AuAg2Pd2 (Aea2)

This crystal was built from AuAg2Sn2 (Aea2; itself made from AuSn4 by substitution) by replacing Sn by Pd.

How was it computed?
Structure relaxed by PBEsol in the program VASP. Relaxed separately: the machine-learned potential PET-OMAD-S.

Computing times, on virtual CPUs of a shared server
Method | k-points | One run
PBEsol (VASP) | 5×6×6 | 3.1 min on 1 CPU
r2SCAN (VASP) | 5×6×6 | 5.1 min on 2 CPUs
PET-OMAD-S | n/a | under 1 s on 1 CPU
One run is the wall time to compute the 10-atom cell from scratch, at fixed geometry with those k-points, plus any analysis of its bands, orbitals and charges, which differs between methods.

An atom moved by 1.0 Å as the cell relaxed, so its bonds may not be those that it was built with. The cell's proportions changed by 44% as it relaxed. A machine-learned potential finds that this structure, once disturbed, distorts and gains at least 40 meV per atom. The relaxed crystal lies within 0.1 Å of the higher symmetry Ccce. In a test of crystals so near a higher symmetry, about one in twenty had stopped over 1 meV per atom short of its minimum. The density of states is a broadened average over interpolated bands, and can be 20% or more from the value at the Fermi level itself.

Where are the atoms?
{"space_group": "Aea2 (No. 41)", "abc_angstrom": [7.933, 4.674, 9.464], "angles": [90, 90, 90], "sites": [["Ag", "8b", 0.1338, 0.245, 0.3418], ["Pd", "8b", 0.3323, 0.0002, 0.093], ["Au", "4a", 0, 0, 0.0902]]}

What is known of its stability?
At 0 K, PET-OMAD-S finds it unstable, with imaginary vibration at the zone centre (down to 45i cm⁻¹). In PBEsol it is unstable against its elements.

What does the calculation predict?
Property | Method and value
Formation energy (eV/atom) | PBEsol gives 0.127, PET-OMAD-S gives 0.144
Volume per atom (Å³) | PBEsol gives 17.54, PET-OMAD-S gives 17.57
Density of states at E_F (states/eV per atom) | PBEsol gives 0.43

It has no band gap in PBEsol, and the states at the Fermi level are mainly Pd d.